Relaxed structures: Li2LaIn

In Li2LaIn, every In atom was replaced by Al, Ga, Cd or Sn. Each began in the structure of Li2LaIn, and the atoms and the lattice relaxed within its symmetry.

Li2LaIn (Fm-3m), relaxed in RPBE+D3 (GPAW):
{"group": "Fm-3m", "cell": {"a": 7.17}, "sites": [["In", "4b", 0, 0, 0.5], ["La", "4a", 0, 0, 0], ["Li", "8c", 0.25, 0.25, 0.25]]}

Li2LaIn (Fm-3m), relaxed in r2SCAN (GPAW):
{"group": "Fm-3m", "cell": {"a": 7.13}, "sites": [["In", "4b", 0, 0, 0.5], ["La", "4a", 0, 0, 0], ["Li", "8c", 0.25, 0.25, 0.25]]}

Li2LaAl (Fm-3m), relaxed in RPBE+D3 (GPAW):
{"group": "Fm-3m", "cell": {"a": 7.038}, "sites": [["Al", "4b", 0, 0, 0.5], ["La", "4a", 0, 0, 0], ["Li", "8c", 0.25, 0.25, 0.25]]}

Li2LaAl (Fm-3m), relaxed in r2SCAN (GPAW):
{"group": "Fm-3m", "cell": {"a": 7.005}, "sites": [["Al", "4b", 0, 0, 0.5], ["La", "4a", 0, 0, 0], ["Li", "8c", 0.25, 0.25, 0.25]]}

Li2LaGa (Fm-3m), relaxed in RPBE+D3 (GPAW):
{"group": "Fm-3m", "cell": {"a": 6.958}, "sites": [["Ga", "4b", 0, 0, 0.5], ["La", "4a", 0, 0, 0], ["Li", "8c", 0.25, 0.25, 0.25]]}

Li2LaGa (Fm-3m), relaxed in r2SCAN (GPAW):
{"group": "Fm-3m", "cell": {"a": 6.893}, "sites": [["Ga", "4b", 0, 0, 0.5], ["La", "4a", 0, 0, 0], ["Li", "8c", 0.25, 0.25, 0.25]]}

Li2LaCd (Fm-3m), unstable to distortion according to a learned potential, relaxed in RPBE+D3 (GPAW):
{"group": "Fm-3m", "cell": {"a": 7.29}, "sites": [["Cd", "4b", 0, 0, 0.5], ["La", "4a", 0, 0, 0], ["Li", "8c", 0.25, 0.25, 0.25]]}

Li2LaCd (Fm-3m), unstable to distortion according to a learned potential, relaxed in r2SCAN (GPAW):
{"group": "Fm-3m", "cell": {"a": 7.201}, "sites": [["Cd", "4b", 0, 0, 0.5], ["La", "4a", 0, 0, 0], ["Li", "8c", 0.25, 0.25, 0.25]]}

Li2LaSn (Fm-3m), relaxed in PBE (VASP):
{"group": "Fm-3m", "cell": {"a": 7.03}, "sites": [["La", "4a", 0, 0, 0], ["Li", "8c", 0.25, 0.25, 0.25], ["Sn", "4b", 0, 0, 0.5]]}

Li2LaSn (Fm-3m), relaxed in RPBE+D3 (GPAW):
{"group": "Fm-3m", "cell": {"a": 7.028}, "sites": [["La", "4a", 0, 0, 0], ["Li", "8c", 0.25, 0.25, 0.25], ["Sn", "4b", 0, 0, 0.5]]}

Li2LaSn (Fm-3m), relaxed in r2SCAN (GPAW):
{"group": "Fm-3m", "cell": {"a": 7.037}, "sites": [["La", "4a", 0, 0, 0], ["Li", "8c", 0.25, 0.25, 0.25], ["Sn", "4b", 0, 0, 0.5]]}

Li2LaCd (Fm-3m), held on the lattice of Li2LaIn, relaxed in PBE (VASP):
{"group": "Fm-3m", "cell": {"a": 7.129}, "sites": [["Cd", "4b", 0, 0, 0.5], ["La", "4a", 0, 0, 0], ["Li", "8c", 0.25, 0.25, 0.25]]}

Li2LaCd (Fm-3m), held on the lattice of Li2LaIn, relaxed in RPBE+D3 (GPAW):
{"group": "Fm-3m", "cell": {"a": 7.17}, "sites": [["Cd", "4b", 0, 0, 0.5], ["La", "4a", 0, 0, 0], ["Li", "8c", 0.25, 0.25, 0.25]]}

Li2LaCd (Fm-3m), held on the lattice of Li2LaIn, relaxed in r2SCAN (GPAW):
{"group": "Fm-3m", "cell": {"a": 7.13}, "sites": [["Cd", "4b", 0, 0, 0.5], ["La", "4a", 0, 0, 0], ["Li", "8c", 0.25, 0.25, 0.25]]}
